Crystal record: Hf2MnSe3S3 (Cm)

Hf2MnSe3S3 was derived from Ti2MnSe6 (C2/m) by replacing 50% of the Se by S in an ordered pattern, then replacing Ti by Hf.

Structure relaxed by rVV10 in our DFT code. Also run on that structure: r2SCAN+rVV10 (VASP).

Computing times, on virtual CPUs of a shared AMD EPYC server
Method | k-points | One run
rVV10 (our DFT code) | 9×9×4 | 3 min on 2 CPUs
r2SCAN+rVV10 (VASP) | 9×9×4 | not given
HISS (our DFT code) | 5×5×2 | 4.1 min on 4 CPUs
HSE06 (our DFT code) | 9×9×4 | 7.7 min on 16 CPUs
PBEsol+DMFT (w2dynamics) | 10×10×4 | not given
One run is the wall time to compute the 9-atom cell from scratch, at fixed geometry with those k-points, plus any analysis of its bands, orbitals and charges, which differs between methods. DMFT's k-points and times are for primitive cells, which can have fewer atoms, and one run covers its bands and all the iterations of its loop.

The formation energy's elemental references include antiferromagnetic fcc Mn and the S8 molecule. Bulk Hf2MnSe3S3 was computed with parallel spins. At its relaxed geometry under rVV10, the lower of two antiparallel starts ends within 15 meV per magnetic atom, so the true order is left open. The geometry comes from the rVV10 functional, which tends to make lattice constants too large, by up to about 3%.

The crystal is monoclinic (Cm). Its primitive cell in JSON:
{"lattice_angstrom": [[0.0, -3.6567, 0.0], [-6.7793, 1.8283, -0.5082], [2.9994, 0.0, -8.1156]], "species": ["Hf", "Hf", "Mn", "Se", "Se", "Se", "S", "S", "S"], "fractional": [[0.6655, 0.3311, 0.3257], [0.3353, 0.6707, 0.6624], [0.0021, 0.0041, 0.0033], [0.9862, 0.9724, 0.7028], [0.0175, 0.0349, 0.3045], [0.3691, 0.7382, 0.9843], [0.702, 0.404, 0.6382], [0.3004, 0.6008, 0.3555], [0.6219, 0.2438, 0.0232]]}

At 0 K, rVV10 finds no imaginary vibration at the zone centre.

Band gap (eV): rVV10 gives 0.16, r2SCAN+rVV10 gives 0.02
Formation energy (eV/atom): rVV10 gives −1.154
Spin moment per atom (μB): rVV10 gives 0.33, r2SCAN+rVV10 gives 0.33
Volume per atom (Å³): rVV10 gives 22.97

The rVV10 gap is so narrow that the bands may be crossed or inverted. r2SCAN-L in the program VASP has no result, as it failed a test of convergence. Dynamical mean-field theory (PBEsol+DMFT in w2dynamics; U = 6 eV and J = 0.76 eV on Mn d; a static U of 3 eV on S p and 3 eV on Se p) describes the paramagnet at 600 K. Such results depend on U and J, and a gap is typically 0.6 eV off. The paramagnet is an insulator, whose states are 1% Mn d just below the gap and 32% just above. It has a gap of about 0.4 eV and unscreened d moments of up to 3.4 μB.